Relaxed structures: Sr2TiN2Br2

A uniaxial stress strained Sr2TiN2Br2 along [001]. Positive strain is tensile. Indices refer to the conventional cell of the ordered crystal (I4/mmm). The atoms and the rest of the lattice relaxed, so that the only stress is the imposed one.

Sr2TiN2Br2 (I4/mmm), unstable to distortion according to a learned potential, relaxed in LAK (VASP):
{"group": "I4/mmm", "cell": {"a": 4.162, "c": 16.68}, "sites": [["Br", "4e", 0, 0, 0.1736], ["N", "4c", 0, 0.5, 0], ["Sr", "4e", 0, 0, 0.4011], ["Ti", "2a", 0, 0, 0]]}

Sr2TiN2Br2 (I4/mmm), unstable to distortion according to a learned potential, relaxed in PBE (CP2K):
{"group": "I4/mmm", "cell": {"a": 4.148, "c": 17.603}, "sites": [["Br", "4e", 0, 0, 0.165], ["N", "4c", 0, 0.5, 0], ["Sr", "4e", 0, 0, 0.4074], ["Ti", "2a", 0, 0, 0]]}

Sr2TiN2Br2 (I4/mmm), -1.6% uniaxial strain along [001], relaxed in PBEsol (GPAW):
{"group": "I4/mmm", "cell": {"a": 4.113, "c": 15.957}, "sites": [["Br", "4e", 0, 0, 0.1753], ["N", "4c", 0, 0.5, 0], ["Sr", "4e", 0, 0, 0.3996], ["Ti", "2a", 0, 0, 0]]}

Sr2TiN2Br2 (I4/mmm), -1.6% uniaxial strain along [001], relaxed in PBE (CP2K):
{"group": "I4/mmm", "cell": {"a": 4.151, "c": 17.325}, "sites": [["Br", "4e", 0, 0, 0.1672], ["N", "4c", 0, 0.5, 0], ["Sr", "4e", 0, 0, 0.4059], ["Ti", "2a", 0, 0, 0]]}

Sr2TiN2Br2 (I4/mmm), -0.8% uniaxial strain along [001], relaxed in PBEsol (GPAW):
{"group": "I4/mmm", "cell": {"a": 4.11, "c": 16.087}, "sites": [["Br", "4e", 0, 0, 0.1744], ["N", "4c", 0, 0.5, 0], ["Sr", "4e", 0, 0, 0.4002], ["Ti", "2a", 0, 0, 0]]}

Sr2TiN2Br2 (I4/mmm), -0.8% uniaxial strain along [001], relaxed in PBE (CP2K):
{"group": "I4/mmm", "cell": {"a": 4.149, "c": 17.466}, "sites": [["Br", "4e", 0, 0, 0.1661], ["N", "4c", 0, 0.5, 0], ["Sr", "4e", 0, 0, 0.4066], ["Ti", "2a", 0, 0, 0]]}

Sr2TiN2Br2 (I4/mmm), +0.8% uniaxial strain along [001], relaxed in PBEsol (GPAW):
{"group": "I4/mmm", "cell": {"a": 4.106, "c": 16.347}, "sites": [["Br", "4e", 0, 0, 0.1725], ["N", "4c", 0, 0.5, 0], ["Sr", "4e", 0, 0, 0.4017], ["Ti", "2a", 0, 0, 0]]}

Sr2TiN2Br2 (I4/mmm), +0.8% uniaxial strain along [001], relaxed in PBE (CP2K):
{"group": "I4/mmm", "cell": {"a": 4.147, "c": 17.748}, "sites": [["Br", "4e", 0, 0, 0.1638], ["N", "4c", 0, 0.5, 0], ["Sr", "4e", 0, 0, 0.4081], ["Ti", "2a", 0, 0, 0]]}

Sr2TiN2Br2 (I4/mmm), +1.6% uniaxial strain along [001], relaxed in PBEsol (GPAW):
{"group": "I4/mmm", "cell": {"a": 4.104, "c": 16.476}, "sites": [["Br", "4e", 0, 0, 0.1715], ["N", "4c", 0, 0.5, 0], ["Sr", "4e", 0, 0, 0.4024], ["Ti", "2a", 0, 0, 0]]}

Sr2TiN2Br2 (I4/mmm), +1.6% uniaxial strain along [001], relaxed in LAK (VASP):
{"group": "I4/mmm", "cell": {"a": 4.157, "c": 16.945}, "sites": [["Br", "4e", 0, 0, 0.172], ["N", "4c", 0, 0.5, 0], ["Sr", "4e", 0, 0, 0.4024], ["Ti", "2a", 0, 0, 0]]}

Sr2TiN2Br2 (I4/mmm), +1.6% uniaxial strain along [001], relaxed in PBE (CP2K):
{"group": "I4/mmm", "cell": {"a": 4.146, "c": 17.888}, "sites": [["Br", "4e", 0, 0, 0.1628], ["N", "4c", 0, 0.5, 0], ["Sr", "4e", 0, 0, 0.4088], ["Ti", "2a", 0, 0, 0]]}

Sr2TiN2Br2 (I4/mmm), +1.6% uniaxial strain along [001], other dimensions held, relaxed in PBEsol (GPAW):
{"group": "I4/mmm", "cell": {"a": 4.108, "c": 16.476}, "sites": [["Br", "4e", 0, 0, 0.1714], ["N", "4c", 0, 0.5, 0], ["Sr", "4e", 0, 0, 0.4024], ["Ti", "2a", 0, 0, 0]]}

Sr2TiN2Br2 (I4/mmm), +1.6% uniaxial strain along [001], other dimensions held, relaxed in PBE (CP2K):
{"group": "I4/mmm", "cell": {"a": 4.148, "c": 17.888}, "sites": [["Br", "4e", 0, 0, 0.1626], ["N", "4c", 0, 0.5, 0], ["Sr", "4e", 0, 0, 0.4088], ["Ti", "2a", 0, 0, 0]]}
